Relaxed structures: Ba2TeS4

In Ba2TeS4, one S atom in 16 (site 1 of 3) was replaced by P, Cl or Se. All runs used one cell of 28 atoms, in which the atoms and the lattice relaxed.

Ba2TeS4 (P21/m), relaxed in r2SCAN:
{"group": "P2_1/m", "cell": {"a": 7.231, "b": 6.677, "c": 9.053, "beta": 108.98}, "sites": [["Ba", "2e", 0.0972, 0.75, 0.4165], ["Ba", "2e", 0.2701, 0.25, 0.0647], ["S", "2e", 0.1888, 0.25, 0.3887], ["S", "2e", 0.198, 0.75, 0.0986], ["S", "4f", 0.3166, 0.512, 0.7537], ["Te", "2e", 0.4628, 0.25, 0.6581]]}

Ba2TeS4 (P21/m), relaxed in PBEsol:
{"group": "P2_1/m", "cell": {"a": 7.084, "b": 6.55, "c": 8.888, "beta": 108.84}, "sites": [["Ba", "2e", 0.0951, 0.75, 0.4152], ["Ba", "2e", 0.2748, 0.25, 0.0625], ["S", "2e", 0.1884, 0.25, 0.3845], ["S", "2e", 0.1997, 0.75, 0.0923], ["S", "4f", 0.31, 0.517, 0.7545], ["Te", "2e", 0.4653, 0.25, 0.6595]]}

P substituting for S (site 1 of 3) in Ba2TeS4 (P21/m), 1 in 16, spin-polarized, relaxed in r2SCAN:
28
Lattice="4.2335 0 8.5841 -7.2227 6.7077 0.0031 -7.2227 -6.7077 0.0031" pbc="T T T"
Ba -5.45 -5.15 0.591
Ba -5.45 1.796 0.591
P -5.989 -1.677 0.725
S -6.097 5.031 0.89
S -2.889 -3.449 2.014
S -2.889 0.095 2.014
S -10.242 0.073 2.199
S -3.019 3.281 2.196
Te -4.378 -1.677 2.523
Te -4.343 5.031 3.039
S -7.028 -5.018 3.365
S -7.028 1.664 3.365
Ba -0.577 -1.677 3.596
Ba -7.754 -1.677 3.694
Ba -2.476 1.55 5.007
Ba -9.699 1.804 5.011
S -3.299 -1.677 5.26
S -3.169 5.031 5.293
Te -5.863 -5.025 5.69
Te -5.863 1.671 5.69
S -7.245 -3.295 6.499
S -7.245 -0.059 6.499
S 0.024 -0.079 6.501
S -7.199 3.433 6.504
S -4.115 -4.989 7.743
S -4.115 1.635 7.743
Ba -4.848 -1.677 7.987
Ba -4.719 5.031 8.034

P substituting for S (site 1 of 3) in Ba2TeS4 (P21/m), 1 in 16, spin-polarized, relaxed in PBEsol:
28
Lattice="4.1409 0 8.4167 -7.0623 6.5835 0.0019 -7.0623 -6.5835 0.0019" pbc="T T T"
Ba -5.278 -5.033 0.563
P -5.8 -1.646 0.572
Ba -5.278 1.741 0.563
S -5.922 4.938 0.828
S -2.758 -3.424 1.985
S -2.758 0.132 1.985
S -9.958 0.102 2.136
S -2.896 3.19 2.134
Te -4.273 -1.646 2.458
Te -4.265 4.938 2.946
S -6.866 -4.943 3.262
S -6.866 1.651 3.262
Ba -0.57 -1.646 3.547
Ba -7.575 -1.646 3.586
Ba -2.417 1.552 4.919
Ba -9.479 1.74 4.92
S -3.281 -1.646 5.158
S -3.092 4.938 5.223
Te -5.729 -4.936 5.601
Te -5.729 1.644 5.601
S -7.145 -3.199 6.368
S -7.145 -0.092 6.368
S -0.049 -0.106 6.426
S -7.111 3.398 6.428
S -4.053 -4.891 7.648
S -4.053 1.599 7.648
Ba -4.779 -1.646 7.858
Ba -4.652 4.938 7.894

Cl substituting for S (site 1 of 3) in Ba2TeS4 (P21/m), 1 in 16, spin-polarized, relaxed in r2SCAN:
28
Lattice="4.3286 0 8.4886 -7.3092 6.6873 -0.0336 -7.3092 -6.6873 -0.0336" pbc="T T T"
Ba -5.507 -5.047 0.482
Ba -5.507 1.703 0.482
Cl -6.468 -1.672 0.715
S -6.085 5.015 0.766
S -10.358 0.093 2.047
S -3.053 -3.397 2.135
S -3.053 0.054 2.135
S -3.049 3.251 2.081
Te -4.363 5.015 2.916
S -7.103 -4.991 3.192
Te -4.25 -1.672 3.247
S -7.103 1.648 3.192
Ba -7.82 -1.672 3.507
Ba -0.453 -1.672 3.492
Ba -9.729 1.666 4.912
Ba -2.42 1.677 4.946
S -3.146 5.015 5.174
S -3.056 -1.672 5.31
Te -5.855 -4.958 5.448
Te -5.855 1.614 5.448
S -7.278 -3.283 6.327
S -7.278 -0.061 6.327
S 0.072 -0.124 6.329
S -7.237 3.468 6.296
S -4.148 -4.981 7.603
S -4.148 1.637 7.603
Ba -5.001 -1.672 7.919
Ba -4.808 5.015 7.869

Cl substituting for S (site 1 of 3) in Ba2TeS4 (P21/m), 1 in 16, spin-polarized, relaxed in PBEsol:
28
Lattice="4.2533 0 8.3356 -7.1678 6.5593 -0.0403 -7.1678 -6.5593 -0.0403" pbc="T T T"
Ba -5.355 -4.936 0.459
Ba -5.355 1.657 0.459
Cl -6.293 -1.64 0.678
S -5.919 4.919 0.686
S -10.118 0.135 1.998
S -2.95 3.145 2.039
S -2.955 -3.362 2.081
S -2.955 0.082 2.081
Te -4.293 4.919 2.853
S -6.97 -4.906 3.09
S -6.97 1.627 3.09
Te -4.196 -1.64 3.194
Ba -7.683 -1.64 3.415
Ba -0.467 -1.64 3.384
Ba -9.531 1.637 4.819
Ba -2.364 1.643 4.86
S -3.081 4.919 5.113
S -2.974 -1.64 5.254
Te -5.734 -4.87 5.352
Te -5.734 1.591 5.352
S -7.174 -3.181 6.208
S 0.054 -0.162 6.199
S -7.174 -0.099 6.208
S -7.113 3.441 6.159
S -4.102 -4.891 7.506
S -4.102 1.612 7.506
Ba -4.721 4.919 7.74
Ba -4.922 -1.64 7.789

Se substituting for S (site 1 of 3) in Ba2TeS4 (P21/m), 1 in 16, relaxed in r2SCAN:
28
Lattice="4.3003 0 8.5879 -7.2469 6.6946 -0.0411 -7.2469 -6.6946 -0.0411" pbc="T T T"
Ba -5.474 -5.061 0.519
Ba -5.474 1.713 0.519
Se -6.085 -1.674 0.679
S -6.099 5.021 0.815
S -3.002 -3.432 2.127
S -10.267 0.079 2.064
S -3.002 0.085 2.127
S -3.021 3.269 2.106
Te -4.35 5.021 2.932
Te -4.319 -1.674 2.96
S -7.021 -5.026 3.282
S -7.021 1.679 3.282
Ba -7.765 -1.674 3.51
Ba -0.508 -1.674 3.568
Ba -9.662 1.674 4.954
Ba -2.415 1.674 4.995
S -3.163 -1.674 5.239
S -3.166 5.021 5.222
Te -5.827 -5.027 5.588
Te -5.827 1.68 5.588
S -7.179 -3.271 6.386
S -7.179 -0.076 6.386
S -7.173 3.42 6.419
S 0.074 -0.072 6.46
S -4.118 -5.028 7.687
S -4.118 1.68 7.687
Ba -4.805 -1.674 7.975
Ba -4.745 5.021 7.999

Se substituting for S (site 1 of 3) in Ba2TeS4 (P21/m), 1 in 16, relaxed in PBEsol:
28
Lattice="4.2215 0 8.4299 -7.1004 6.5705 -0.0472 -7.1004 -6.5705 -0.0472" pbc="T T T"
Ba -5.314 -4.975 0.486
Ba -5.314 1.69 0.486
Se -5.915 -1.643 0.583
S -5.936 4.928 0.749
S -10.008 0.11 2.012
S -2.895 -3.403 2.075
S -2.895 0.118 2.075
S -2.908 3.176 2.06
Te -4.246 -1.643 2.884
Te -4.274 4.928 2.865
S -6.873 -4.939 3.175
S -6.873 1.654 3.175
Ba -7.617 -1.643 3.417
Ba -0.509 -1.643 3.497
Ba -9.453 1.644 4.867
Ba -2.352 1.642 4.914
S -3.106 -1.643 5.171
S -3.098 4.928 5.163
Te -5.692 -4.938 5.485
Te -5.692 1.652 5.485
S -7.073 -3.176 6.254
S -7.073 -0.109 6.254
S -7.073 3.386 6.314
S 0.027 -0.101 6.362
S -4.061 -4.929 7.594
S -4.061 1.643 7.594
Ba -4.745 -1.643 7.835
Ba -4.684 4.928 7.865
